Relaxed structures: HfTiO4

Films of HfTiO4 with (100) faces were cut to different thicknesses. Each has the bulk's composition, and bare surfaces. The in-plane lattice was held at the bulk's, and all atoms relaxed.

The (100) surface of HfTiO4 (I-4m2), 3.9 Å film, relaxed in PBEsol (Quantum ESPRESSO):
12
Lattice="3.8848 0 0 0 10.0409 0 0 0 14.939" pbc="T T F"
O 0 9.305 5.87
O 1.942 6.848 6.311
Hf 0 7.427 6.597
O 1.942 3.465 6.695
O 0 5.532 7.443
Ti 0 0.055 7.461
O 1.942 0.511 7.496
Ti 1.942 5.076 7.478
O 0 8.486 8.244
Hf 1.942 2.407 8.342
O 0 1.828 8.628
O 1.942 4.285 9.069

The (100) surface of HfTiO4 (I-4m2), 5.8 Å film, relaxed in PBEsol (Quantum ESPRESSO):
18
Lattice="3.8848 0 0 0 10.0409 0 0 0 16.8779" pbc="T T F"
O 1.942 7.064 6.041
O 0 5.331 6.273
O 1.942 3.265 6.466
Ti 1.942 5.002 6.585
Hf 0 7.477 6.566
O 0 9.422 6.855
Ti 0 0.251 8.439
O 1.942 0.623 8.439
O 0 2.2 8.439
Hf 1.942 2.671 8.439
O 1.942 4.902 8.439
O 0 7.11 8.439
O 0 9.422 10.023
Ti 1.942 5.002 10.293
Hf 0 7.477 10.312
O 1.942 3.265 10.412
O 0 5.331 10.605
O 1.942 7.064 10.837

The (100) surface of HfTiO4 (I-4m2), 7.8 Å film, relaxed in PBEsol (Quantum ESPRESSO):
24
Lattice="3.8848 0 0 0 10.0409 0 0 0 18.8169" pbc="T T F"
O 1.942 7.04 6.108
O 1.942 3.309 6.452
O 0 9.517 6.464
Hf 0 7.52 6.554
O 0 5.431 6.677
Ti 1.942 5.02 6.843
Ti 0 10.026 8.181
O 1.942 0.366 8.301
O 0 1.957 8.262
Hf 1.942 2.495 8.318
O 0 7.931 8.455
O 1.942 4.654 8.597
O 0 9.674 10.22
O 1.942 2.911 10.362
O 0 5.386 10.516
Hf 0 7.516 10.498
Ti 1.942 5.006 10.636
O 1.942 6.977 10.555
Ti 0 0 11.974
O 1.942 0.41 12.14
Hf 1.942 2.499 12.263
O 1.942 4.496 12.353
O 0 8.33 12.365
O 0 2.019 12.708
